Relaxed structures: Ba5Si3

In Ba5Si3, one Si atom in 12 (next to 1 Si) was replaced by Ga or As. All runs used one cell of 32 atoms, in which the atoms and the lattice relaxed.

Ga substituting for Si (next to 1 Si) in Ba5Si3 (P4/ncc), 1 in 12, relaxed in r2SCAN:
32
Lattice="8.5237 0.0037 -0.0059 0.0037 8.5237 0.0059 -0.0117 0.0117 16.5763" pbc="T T T"
Si 4.262 0.001 0.169
Ba 1.436 1.705 1.832
Ba 5.958 2.837 1.834
Ba 2.559 5.7 1.843
Ba 7.075 6.832 1.837
Ba 4.259 0.005 3.581
Si 7.657 0.875 4.139
Si 3.392 3.397 4.144
Si 5.126 5.132 4.144
Si 0.869 7.663 4.149
Ba 0 4.265 4.708
Ba 5.694 2.565 6.445
Ba 1.699 1.442 6.456
Ba 2.831 5.964 6.454
Ba 6.826 7.081 6.451
Si -0.004 4.268 8.12
Si 4.281 8.524 8.431
Ba 7.064 1.746 10.067
Ba 2.579 2.856 10.086
Ba 5.939 5.691 10.113
Ba 1.438 6.795 10.098
Ba 4.296 8.528 11.843
Ga 0.858 0.875 12.432
Si 5.118 3.401 12.435
Si 3.384 5.135 12.429
Si 7.625 7.642 12.432
Ba 8.511 4.313 13.021
Ba 6.777 1.455 14.766
Ba 2.838 2.596 14.778
Ba 5.673 5.956 14.751
Ba 1.729 7.082 14.797
Si 8.506 4.298 16.433

Ga substituting for Si (next to 1 Si) in Ba5Si3 (P4/ncc), 1 in 12, relaxed in PBEsol:
32
Lattice="8.3157 0.0042 -0.0049 0.0042 8.3157 0.0049 -0.0095 0.0095 16.3579" pbc="T T T"
Si 4.155 0.004 0.208
Ba 1.398 1.652 1.774
Ba 5.805 2.772 1.774
Ba 2.507 5.557 1.782
Ba 6.909 6.675 1.775
Ba 4.157 0.005 3.556
Si 7.461 0.861 4.086
Si 3.302 3.307 4.089
Si 5.011 5.016 4.089
Si 0.856 7.466 4.093
Ba 0 4.162 4.623
Ba 1.647 1.403 6.405
Ba 5.552 2.512 6.397
Ba 2.767 5.81 6.405
Ba 6.671 6.914 6.404
Si -0.001 4.16 7.971
Si 4.174 8.315 8.365
Ba 6.896 1.689 9.899
Ba 2.529 2.788 9.911
Ba 5.79 5.546 9.942
Ba 1.398 6.637 9.923
Ba 4.199 8.318 11.711
Ga 0.852 0.867 12.268
Si 5.001 3.307 12.273
Si 3.293 5.015 12.264
Si 7.431 7.445 12.268
Ba 8.304 4.213 12.825
Ba 6.622 1.412 14.614
Ba 2.774 2.543 14.625
Ba 5.531 5.804 14.595
Ba 1.675 6.911 14.637
Si 8.301 4.188 16.171

As substituting for Si (next to 1 Si) in Ba5Si3 (P4/ncc), 1 in 12, relaxed in r2SCAN:
32
Lattice="8.5226 -0.0005 0.0017 -0.0005 8.5226 -0.0017 0.0033 -0.0033 16.5067" pbc="T T T"
Si 4.245 0.013 0.114
Ba 1.437 1.704 1.821
Ba 5.968 2.839 1.825
Ba 2.568 5.696 1.827
Ba 7.101 6.823 1.821
Ba 4.264 0.008 3.526
Si 7.658 0.869 4.126
Si 3.401 3.4 4.127
Si 5.138 5.137 4.127
Si 0.871 7.656 4.127
Ba 0.009 4.263 4.728
Ba 1.706 1.435 6.433
Ba 5.697 2.567 6.426
Ba 2.841 5.966 6.429
Ba 6.824 7.099 6.433
Si 0.014 4.243 8.139
Si 4.256 0.011 8.454
Ba 5.947 5.686 10.045
Ba 7.064 1.673 10.07
Ba 2.599 2.816 10.059
Ba 1.437 6.81 10.053
Ba 4.27 8.499 11.856
As 0.891 0.886 12.38
Si 5.127 3.383 12.382
Si 3.388 5.122 12.378
Si 7.636 7.631 12.38
Ba 8.504 4.265 12.904
Ba 6.815 1.432 14.707
Ba 2.821 2.594 14.701
Ba 5.691 5.942 14.715
Ba 1.678 7.059 14.69
Si 0.016 4.251 16.306

As substituting for Si (next to 1 Si) in Ba5Si3 (P4/ncc), 1 in 12, relaxed in PBEsol:
32
Lattice="8.3285 -0.0021 -0.0001 -0.0021 8.3285 0.0001 -0.0002 0.0002 16.2597" pbc="T T T"
Si 4.152 0.011 0.16
Ba 1.405 1.655 1.756
Ba 5.823 2.772 1.76
Ba 2.517 5.571 1.764
Ba 6.934 6.679 1.756
Ba 4.166 0.008 3.513
Si 7.477 0.857 4.063
Si 3.316 3.316 4.065
Si 5.027 5.027 4.065
Si 0.857 7.477 4.067
Ba 0.008 4.166 4.617
Ba 1.655 1.405 6.374
Ba 5.571 2.517 6.366
Ba 2.772 5.823 6.37
Ba 6.679 6.934 6.374
Si 0.011 4.152 7.97
Si 4.16 0.01 8.343
Ba 6.91 1.629 9.902
Ba 2.536 2.756 9.889
Ba 5.807 5.553 9.872
Ba 1.388 6.666 9.887
Ba 4.166 8.301 11.675
As 0.882 0.882 12.195
Si 5.013 3.299 12.196
Si 3.299 5.013 12.194
Si 7.446 7.446 12.195
Ba 8.301 4.167 12.715
Ba 6.665 1.388 14.503
Ba 2.756 2.537 14.501
Ba 5.553 5.807 14.517
Ba 1.629 6.91 14.487
Si 0.01 4.16 16.046
